Relaxed structures: BaSi2

The amount of Au in BaSi2 was varied, by putting it in place of one Si atom in cells of 36, 24 and 12 atoms. In each cell the atoms and the lattice relaxed.

Au substituting for Si in BaSi2 (P6/mmm), 4.17% Au, relaxed in r2SCAN (doubtful: the cells may differ in a second way, such as a distortion that only some of them made, so their differences needn't come from the stated change):
{"group": "R32", "cell": {"a": 14.292, "c": 15.455}, "sites": [["Au", "3a", 0, 0, 0], ["Ba", "9e", 0, 0.3331, 0.5], ["Ba", "9e", 0, 0.8318, 0.5], ["Ba", "18f", 0.0025, 0.8312, 0.1668], ["Si", "6c", 0, 0, 0.3125], ["Si", "9d", 0, 0.1704, 0], ["Si", "9d", 0, 0.5005, 0], ["Si", "9d", 0, 0.668, 0], ["Si", "18f", 0.0004, 0.1646, 0.3451], ["Si", "18f", 0.0035, 0.4996, 0.3408]]}

Au substituting for Si in BaSi2 (P6/mmm), 4.17% Au, relaxed in PBEsol:
{"group": "R32", "cell": {"a": 14.231, "c": 14.993}, "sites": [["Au", "3b", 0, 0, 0.5], ["Ba", "9d", 0, 0.3325, 0], ["Ba", "9d", 0, 0.8335, 0], ["Ba", "18f", 0.0001, 0.8311, 0.3312], ["Si", "6c", 0, 0, 0.1696], ["Si", "9e", 0, 0.1694, 0.5], ["Si", "9e", 0, 0.5021, 0.5], ["Si", "9e", 0, 0.6688, 0.5], ["Si", "18f", 0.0016, 0.1669, 0.8338], ["Si", "18f", 0.0022, 0.4987, 0.8334]]}

Au substituting for Si in BaSi2 (P6/mmm), 6.25% Au, relaxed in r2SCAN:
{"group": "P-6m2", "cell": {"a": 8.344, "c": 10.158}, "sites": [["Au", "1a", 0, 0, 0], ["Ba", "2h", "1/3", "2/3", 0.2503], ["Ba", "6n", 0.3381, 0.1691, 0.2527], ["Si", "1b", 0, 0, 0.5], ["Si", "1e", "2/3", "1/3", 0], ["Si", "1f", "2/3", "1/3", 0.5], ["Si", "3j", 0.0105, 0.5053, 0], ["Si", "3j", 0.1675, 0.335, 0], ["Si", "3k", 0.0009, 0.5005, 0.5], ["Si", "3k", 0.1663, 0.3326, 0.5]]}

Au substituting for Si in BaSi2 (P6/mmm), 6.25% Au, relaxed in PBEsol:
{"group": "P-6m2", "cell": {"a": 8.28, "c": 9.921}, "sites": [["Au", "1a", 0, 0, 0], ["Ba", "2h", "1/3", "2/3", 0.2502], ["Ba", "6n", 0.3379, 0.1689, 0.2527], ["Si", "1b", 0, 0, 0.5], ["Si", "1e", "2/3", "1/3", 0], ["Si", "1f", "2/3", "1/3", 0.5], ["Si", "3j", 0.0087, 0.5043, 0], ["Si", "3j", 0.1673, 0.3347, 0], ["Si", "3k", 0.0008, 0.5004, 0.5], ["Si", "3k", 0.1665, 0.3329, 0.5]]}

Au substituting for Si in BaSi2 (P6/mmm), 12.5% Au, relaxed in r2SCAN:
12
Lattice="-4.1974 0 -5.0801 4.1974 0 -5.0801 4.1974 -7.2527 0" pbc="T T T"
Si 2.085 -6.048 -7.62
Au 4.197 -4.844 -7.62
Si 0 -2.429 -7.62
Si 2.16 -1.17 -7.62
Ba -2.099 -3.587 -5.08
Ba 2.099 -3.587 -5.08
Ba 0 -0.037 -5.059
Ba 4.197 -0.037 -5.101
Si 2.112 -6.048 -2.54
Si 4.197 -4.908 -2.54
Si 0 -2.399 -2.54
Si 2.037 -1.17 -2.54

Au substituting for Si in BaSi2 (P6/mmm), 12.5% Au, relaxed in PBEsol:
12
Lattice="-4.1662 0 -4.9679 4.1662 0 -4.9679 4.1662 -7.2053 0" pbc="T T T"
Si 2.071 -6.008 -7.452
Au 4.166 -4.813 -7.452
Si 0 -2.413 -7.452
Si 2.133 -1.167 -7.452
Ba -2.083 -3.564 -4.968
Ba 2.083 -3.564 -4.968
Ba 4.166 -0.035 -4.99
Ba 0 -0.035 -4.946
Si 2.095 -6.008 -2.484
Si 4.166 -4.864 -2.484
Si 0 -2.388 -2.484
Si 2.033 -1.167 -2.484
